Relaxed structures: Nb3CN2

Superlattices of Nb3CN2 and Ta3CN2 were built with (10-10) interfaces. Each has n planes of Nb and then n of Ta, and n was varied. Each stands free: its atoms and lattice relaxed, so the two kinds of layer share one in-plane lattice. The two pure crystals are given unstrained, in the same structure.

Nb3CN2 (P-6m2), relaxed in LDA (SIESTA):
{"group": "P-6m2", "cell": {"a": 2.954, "c": 8.515}, "sites": [["C", "1a", 0, 0, 0], ["N", "2g", 0, 0, 0.3368], ["Nb", "1f", "2/3", "1/3", 0.5], ["Nb", "2i", "2/3", "1/3", 0.1657]]}

Ta3Nb3C2N4 (Pmm2), 1 + 1 superlattice, relaxed in LDA (SIESTA):
{"group": "Pmm2", "cell": {"a": 2.947, "b": 8.515, "c": 5.104}, "sites": [["C", "1a", 0, 0, 0.0023], ["C", "1c", 0.5, 0, 0.4971], ["N", "2g", 0, 0.3366, 0.0047], ["N", "2h", 0.5, 0.3367, 0.4954], ["Nb", "1d", 0.5, 0.5, 0.8344], ["Nb", "2h", 0.5, 0.1657, 0.8338], ["Ta", "1b", 0, 0.5, 0.3325], ["Ta", "2g", 0, 0.165, 0.333]]}

Ta3Nb3C2N4 (Pmm2), 2 + 2 superlattice, relaxed in PBEsol (VASP):
{"group": "Pmm2", "cell": {"a": 2.964, "b": 8.564, "c": 10.253}, "sites": [["C", "1a", 0, 0, 0.0006], ["C", "1a", 0, 0, 0.499], ["C", "1c", 0.5, 0, 0.25], ["C", "1c", 0.5, 0, 0.7496], ["N", "2g", 0, 0.3367, 0.0018], ["N", "2g", 0, 0.3368, 0.4982], ["N", "2h", 0.5, 0.3368, 0.2499], ["N", "2h", 0.5, 0.3368, 0.75], ["Nb", "1b", 0, 0.5, 0.6671], ["Nb", "1d", 0.5, 0.5, 0.917], ["Nb", "2g", 0, 0.1655, 0.6667], ["Nb", "2h", 0.5, 0.1655, 0.9167], ["Ta", "1b", 0, 0.5, 0.1664], ["Ta", "1d", 0.5, 0.5, 0.4165], ["Ta", "2g", 0, 0.1649, 0.1668], ["Ta", "2h", 0.5, 0.1649, 0.4168]]}

Ta3Nb3C2N4 (Pmm2), 2 + 2 superlattice, relaxed in LDA (SIESTA):
{"group": "Pmm2", "cell": {"a": 2.949, "b": 8.516, "c": 10.202}, "sites": [["C", "1a", 0, 0, 0.0016], ["C", "1a", 0, 0, 0.498], ["C", "1c", 0.5, 0, 0.2499], ["C", "1c", 0.5, 0, 0.7497], ["N", "2g", 0, 0.3366, 0.0028], ["N", "2g", 0, 0.3368, 0.4972], ["N", "2h", 0.5, 0.3367, 0.75], ["N", "2h", 0.5, 0.3367, 0.25], ["Nb", "1b", 0, 0.5, 0.6668], ["Nb", "1d", 0.5, 0.5, 0.9174], ["Nb", "2g", 0, 0.1656, 0.6664], ["Nb", "2h", 0.5, 0.1656, 0.917], ["Ta", "1b", 0, 0.5, 0.1667], ["Ta", "1d", 0.5, 0.5, 0.4162], ["Ta", "2g", 0, 0.165, 0.1671], ["Ta", "2h", 0.5, 0.165, 0.4165]]}

Ta3CN2 (P-6m2), relaxed in PBEsol (VASP):
{"group": "P-6m2", "cell": {"a": 2.96, "c": 8.584}, "sites": [["C", "1a", 0, 0, 0], ["N", "2g", 0, 0, 0.3367], ["Ta", "1f", "2/3", "1/3", 0.5], ["Ta", "2i", "2/3", "1/3", 0.1648]]}

Ta3CN2 (P-6m2), relaxed in LDA (SIESTA):
{"group": "P-6m2", "cell": {"a": 2.939, "c": 8.518}, "sites": [["C", "1a", 0, 0, 0], ["N", "2g", 0, 0, 0.3366], ["Ta", "1f", "2/3", "1/3", 0.5], ["Ta", "2i", "2/3", "1/3", 0.1649]]}
